Relaxed structures: MnB4

Biaxial strain was applied to MnB4 in the (100) plane. Positive strain is tensile. The atoms and the rest of the lattice relaxed, so that the only stress is the imposed one.

MnB4 (Pnnm), +1% biaxial strain in the (100) plane, spin-polarized, relaxed in PBEsol (GPAW):
{"group": "Pnnm", "cell": {"a": 4.553, "b": 5.391, "c": 2.949}, "sites": [["B", "4g", 0.1671, 0.3688, 0], ["B", "4g", 0.2357, 0.6835, 0], ["Mn", "2a", 0, 0, 0]]}

MnB4 (Pnnm), +2% biaxial strain in the (100) plane, spin-polarized, relaxed in PBEsol (GPAW):
{"group": "Pnnm", "cell": {"a": 4.535, "b": 5.445, "c": 2.979}, "sites": [["B", "4g", 0.169, 0.3687, 0], ["B", "4g", 0.2351, 0.6831, 0], ["Mn", "2a", 0, 0, 0]]}

MnB4 (Pnnm), +3% biaxial strain in the (100) plane, spin-polarized, relaxed in PBEsol (GPAW):
{"group": "Pnnm", "cell": {"a": 4.518, "b": 5.498, "c": 3.008}, "sites": [["B", "4g", 0.1705, 0.3688, 0], ["B", "4g", 0.2348, 0.683, 0], ["Mn", "2a", 0, 0, 0]]}

MnB4 (Pnnm), +3% biaxial strain in the (100) plane, other dimensions held, spin-polarized, relaxed in PBEsol (GPAW):
{"group": "Pnnm", "cell": {"a": 4.572, "b": 5.498, "c": 3.008}, "sites": [["B", "4g", 0.1716, 0.367, 0], ["B", "4g", 0.2329, 0.6818, 0], ["Mn", "2a", 0, 0, 0]]}
